Relaxed structures: Zr2N2Se

Biaxial strain was applied to Zr2N2Se in the (0001) plane. Positive strain is tensile. The atoms and the rest of the lattice relaxed, so that the only stress is the imposed one.

Zr2N2Se (P63/mmc), relaxed in AM05 (VASP):
{"group": "P6_3/mmc", "cell": {"a": 3.628, "c": 13.123}, "sites": [["N", "4f", "1/3", "2/3", 0.5664], ["Se", "2b", 0, 0, 0.25], ["Zr", "4f", "1/3", "2/3", 0.0985]]}

Zr2N2Se (P63/mmc), relaxed in HISS (our DFT code):
{"group": "P6_3/mmc", "cell": {"a": 3.63, "c": 13.191}, "sites": [["N", "4f", "1/3", "2/3", 0.5656], ["Se", "2b", 0, 0, 0.25], ["Zr", "4f", "1/3", "2/3", 0.098]]}

Zr2N2Se (P63/mmc), -1% biaxial strain in the (0001) plane, relaxed in HSE06 (our DFT code):
{"group": "P6_3/mmc", "cell": {"a": 3.601, "c": 13.298}, "sites": [["N", "4f", "1/3", "2/3", 0.5656], ["Se", "2b", 0, 0, 0.25], ["Zr", "4f", "1/3", "2/3", 0.0984]]}

Zr2N2Se (P63/mmc), -1% biaxial strain in the (0001) plane, relaxed in PBEsol (our DFT code):
{"group": "P6_3/mmc", "cell": {"a": 3.591, "c": 13.221}, "sites": [["N", "4f", "1/3", "2/3", 0.5661], ["Se", "2b", 0, 0, 0.25], ["Zr", "4f", "1/3", "2/3", 0.099]]}

Zr2N2Se (P63/mmc), -1% biaxial strain in the (0001) plane, relaxed in r2SCAN (our DFT code):
{"group": "P6_3/mmc", "cell": {"a": 3.616, "c": 13.355}, "sites": [["N", "4f", "1/3", "2/3", 0.5656], ["Se", "2b", 0, 0, 0.25], ["Zr", "4f", "1/3", "2/3", 0.0986]]}

Zr2N2Se (P63/mmc), -1% biaxial strain in the (0001) plane, relaxed in AM05 (VASP):
{"group": "P6_3/mmc", "cell": {"a": 3.591, "c": 13.222}, "sites": [["N", "4f", "1/3", "2/3", 0.566], ["Se", "2b", 0, 0, 0.25], ["Zr", "4f", "1/3", "2/3", 0.0989]]}

Zr2N2Se (P63/mmc), -1% biaxial strain in the (0001) plane, relaxed in HISS (our DFT code):
{"group": "P6_3/mmc", "cell": {"a": 3.594, "c": 13.283}, "sites": [["N", "4f", "1/3", "2/3", 0.5655], ["Se", "2b", 0, 0, 0.25], ["Zr", "4f", "1/3", "2/3", 0.0984]]}

Zr2N2Se (P63/mmc), -0.5% biaxial strain in the (0001) plane, relaxed in HSE06 (our DFT code):
{"group": "P6_3/mmc", "cell": {"a": 3.619, "c": 13.249}, "sites": [["N", "4f", "1/3", "2/3", 0.5657], ["Se", "2b", 0, 0, 0.25], ["Zr", "4f", "1/3", "2/3", 0.0982]]}

Zr2N2Se (P63/mmc), -0.5% biaxial strain in the (0001) plane, relaxed in PBEsol (our DFT code):
{"group": "P6_3/mmc", "cell": {"a": 3.609, "c": 13.168}, "sites": [["N", "4f", "1/3", "2/3", 0.5663], ["Se", "2b", 0, 0, 0.25], ["Zr", "4f", "1/3", "2/3", 0.0988]]}

Zr2N2Se (P63/mmc), -0.5% biaxial strain in the (0001) plane, relaxed in r2SCAN (our DFT code):
{"group": "P6_3/mmc", "cell": {"a": 3.635, "c": 13.304}, "sites": [["N", "4f", "1/3", "2/3", 0.5657], ["Se", "2b", 0, 0, 0.25], ["Zr", "4f", "1/3", "2/3", 0.0984]]}

Zr2N2Se (P63/mmc), -0.5% biaxial strain in the (0001) plane, relaxed in AM05 (VASP):
{"group": "P6_3/mmc", "cell": {"a": 3.609, "c": 13.172}, "sites": [["N", "4f", "1/3", "2/3", 0.5662], ["Se", "2b", 0, 0, 0.25], ["Zr", "4f", "1/3", "2/3", 0.0987]]}

Zr2N2Se (P63/mmc), -0.5% biaxial strain in the (0001) plane, relaxed in HISS (our DFT code):
{"group": "P6_3/mmc", "cell": {"a": 3.612, "c": 13.237}, "sites": [["N", "4f", "1/3", "2/3", 0.5655], ["Se", "2b", 0, 0, 0.25], ["Zr", "4f", "1/3", "2/3", 0.0982]]}

Zr2N2Se (P63/mmc), +0.5% biaxial strain in the (0001) plane, relaxed in HSE06 (our DFT code):
{"group": "P6_3/mmc", "cell": {"a": 3.656, "c": 13.156}, "sites": [["N", "4f", "1/3", "2/3", 0.5659], ["Se", "2b", 0, 0, 0.25], ["Zr", "4f", "1/3", "2/3", 0.0978]]}

Zr2N2Se (P63/mmc), +0.5% biaxial strain in the (0001) plane, relaxed in PBEsol (our DFT code):
{"group": "P6_3/mmc", "cell": {"a": 3.645, "c": 13.071}, "sites": [["N", "4f", "1/3", "2/3", 0.5666], ["Se", "2b", 0, 0, 0.25], ["Zr", "4f", "1/3", "2/3", 0.0984]]}

Zr2N2Se (P63/mmc), +0.5% biaxial strain in the (0001) plane, relaxed in r2SCAN (our DFT code):
{"group": "P6_3/mmc", "cell": {"a": 3.671, "c": 13.21}, "sites": [["N", "4f", "1/3", "2/3", 0.5659], ["Se", "2b", 0, 0, 0.25], ["Zr", "4f", "1/3", "2/3", 0.098]]}

Zr2N2Se (P63/mmc), +0.5% biaxial strain in the (0001) plane, relaxed in AM05 (VASP):
{"group": "P6_3/mmc", "cell": {"a": 3.646, "c": 13.074}, "sites": [["N", "4f", "1/3", "2/3", 0.5665], ["Se", "2b", 0, 0, 0.25], ["Zr", "4f", "1/3", "2/3", 0.0983]]}

Zr2N2Se (P63/mmc), +0.5% biaxial strain in the (0001) plane, relaxed in HISS (our DFT code):
{"group": "P6_3/mmc", "cell": {"a": 3.648, "c": 13.145}, "sites": [["N", "4f", "1/3", "2/3", 0.5657], ["Se", "2b", 0, 0, 0.25], ["Zr", "4f", "1/3", "2/3", 0.0978]]}

Zr2N2Se (P63/mmc), +1% biaxial strain in the (0001) plane, relaxed in HSE06 (our DFT code):
{"group": "P6_3/mmc", "cell": {"a": 3.674, "c": 13.109}, "sites": [["N", "4f", "1/3", "2/3", 0.566], ["Se", "2b", 0, 0, 0.25], ["Zr", "4f", "1/3", "2/3", 0.0976]]}

Zr2N2Se (P63/mmc), +1% biaxial strain in the (0001) plane, relaxed in PBEsol (our DFT code):
{"group": "P6_3/mmc", "cell": {"a": 3.663, "c": 13.022}, "sites": [["N", "4f", "1/3", "2/3", 0.5668], ["Se", "2b", 0, 0, 0.25], ["Zr", "4f", "1/3", "2/3", 0.0983]]}

Zr2N2Se (P63/mmc), +1% biaxial strain in the (0001) plane, relaxed in r2SCAN (our DFT code):
{"group": "P6_3/mmc", "cell": {"a": 3.689, "c": 13.163}, "sites": [["N", "4f", "1/3", "2/3", 0.566], ["Se", "2b", 0, 0, 0.25], ["Zr", "4f", "1/3", "2/3", 0.0978]]}

Zr2N2Se (P63/mmc), +1% biaxial strain in the (0001) plane, relaxed in AM05 (VASP):
{"group": "P6_3/mmc", "cell": {"a": 3.664, "c": 13.025}, "sites": [["N", "4f", "1/3", "2/3", 0.5667], ["Se", "2b", 0, 0, 0.25], ["Zr", "4f", "1/3", "2/3", 0.0981]]}

Zr2N2Se (P63/mmc), +1% biaxial strain in the (0001) plane, relaxed in HISS (our DFT code):
{"group": "P6_3/mmc", "cell": {"a": 3.666, "c": 13.1}, "sites": [["N", "4f", "1/3", "2/3", 0.5657], ["Se", "2b", 0, 0, 0.25], ["Zr", "4f", "1/3", "2/3", 0.0976]]}

Zr2N2Se (P63/mmc), +1% biaxial strain in the (0001) plane, other dimensions held, relaxed in HSE06 (our DFT code):
{"group": "P6_3/mmc", "cell": {"a": 3.674, "c": 13.203}, "sites": [["N", "4f", "1/3", "2/3", 0.5657], ["Se", "2b", 0, 0, 0.25], ["Zr", "4f", "1/3", "2/3", 0.0973]]}

Zr2N2Se (P63/mmc), +1% biaxial strain in the (0001) plane, other dimensions held, relaxed in PBEsol (our DFT code):
{"group": "P6_3/mmc", "cell": {"a": 3.663, "c": 13.121}, "sites": [["N", "4f", "1/3", "2/3", 0.5664], ["Se", "2b", 0, 0, 0.25], ["Zr", "4f", "1/3", "2/3", 0.098]]}

Zr2N2Se (P63/mmc), +1% biaxial strain in the (0001) plane, other dimensions held, relaxed in r2SCAN (our DFT code):
{"group": "P6_3/mmc", "cell": {"a": 3.689, "c": 13.259}, "sites": [["N", "4f", "1/3", "2/3", 0.5657], ["Se", "2b", 0, 0, 0.25], ["Zr", "4f", "1/3", "2/3", 0.0975]]}

Zr2N2Se (P63/mmc), +1% biaxial strain in the (0001) plane, other dimensions held, relaxed in AM05 (VASP):
{"group": "P6_3/mmc", "cell": {"a": 3.664, "c": 13.123}, "sites": [["N", "4f", "1/3", "2/3", 0.5664], ["Se", "2b", 0, 0, 0.25], ["Zr", "4f", "1/3", "2/3", 0.0979]]}

Zr2N2Se (P63/mmc), +1% biaxial strain in the (0001) plane, other dimensions held, relaxed in HISS (our DFT code):
{"group": "P6_3/mmc", "cell": {"a": 3.666, "c": 13.19}, "sites": [["N", "4f", "1/3", "2/3", 0.5654], ["Se", "2b", 0, 0, 0.25], ["Zr", "4f", "1/3", "2/3", 0.0974]]}
